Magnetic moments of Ti3MnNi2Ge3 (Amm2)

The starting structure is that of TiMnGe (Ima2), with the Mn on one of its sites replaced by Ni.

Method
VASP relaxed the atoms and the lattice in PBE, with PBE PAW potentials (Ti_pv, Mn_pv, Ni_pv, Ge_d), a 520 eV cutoff, Gaussian smearing of 0.1 eV and 5×5×5 k-points along the computed cell's own vectors. The spins are collinear and spin–orbit coupling is left out, so no moment has an orbital part. An atom's moment is the part within a sphere round it, so the atoms' moments needn't add up to the cell's. In a test, such moments on V to Ni lay typically 0.2 to 0.4 μB from measured ordered moments. In a test, a search of spin orders like the one below ended with antiparallel spins for three in four known antiferromagnets, and with parallel ones for seven in eight ferromagnets.

Computing times, on virtual CPUs of a shared Intel Xeon server
Method | k-points | Work | Runs | Total CPU time
PBE (VASP) | 5×5×5 | 1 cell of 18 atoms, relaxed | 5 | 5 h
A total includes any relaxation, mostly from another method's geometry, and further runs for band edges, spin states, other properties or references, whose cells and meshes can differ.

The PBE formation energy is against the pure elements, each relaxed by the same method, and has no fitted corrections. In a test on known compounds, such values lay typically 0.05 eV per atom from measured enthalpies, and over 0.18 in one case of ten. It doesn't show whether the crystal is stable against other compounds.

Results
Property | Method and value
Net spin moment of the 18-atom cell | PBE gives 2.33 μB
Formation energy | PBE gives −0.589 eV/atom
Volume | PBE gives 14.12 Å³ per atom

In PBE the state given has parallel spins, and no gap or one of under 0.1 eV. Its spins started with sizes of 4 μB on Mn and 1.5 μB on Ni. The crystal was first relaxed from a start with parallel spins, and one other pattern of signs was then tried at that geometry. The first state is the one given. The other had antiparallel spins that cancel, and lay 117 meV per atom of Mn above it. An order that wasn't tried may lie lower. The relaxation kept the symmetry of the atoms and their starting spins. Any distortions of under 0.02 Å were then averaged out. The crystal started in the space group Ima2 and ended in Amm2.

Structure
The crystal is orthorhombic (Amm2). Its 18-atom cell in extended XYZ format, in Å:
18
Lattice="-3.6599 5.4597 3.1792 3.6599 -5.4597 3.1792 3.6599 5.4597 -3.1792" pbc="T T T"
Ti -1.83 3.222 1.794
Ti 1.83 7.697 1.794
Ti -1.83 7.697 1.794
Ti 1.83 3.222 1.794
Ti 1.83 0 2.718
Ti 1.83 5.46 -0.461
Mn 0 0 4.769
Mn 0 5.46 1.59
Ni 3.66 1.359 0.754
Ni 0 4.1 3.933
Ni 0 1.359 0.754
Ni 0 9.56 0.754
Ge 3.66 3.615 -0.06
Ge 0 1.844 3.119
Ge 3.66 -1.844 3.119
Ge 3.66 1.844 3.119
Ge 1.83 0 0.063
Ge 5.49 0 0.063

Spin moments in μB, in the same order of atoms:
PBE: −0.19 −0.19 −0.19 −0.19 −0.21 −0.21 1.84 1.84 0.02 0.02 0.02 0.02 0.00 0.00 0.00 0.00 −0.04 −0.04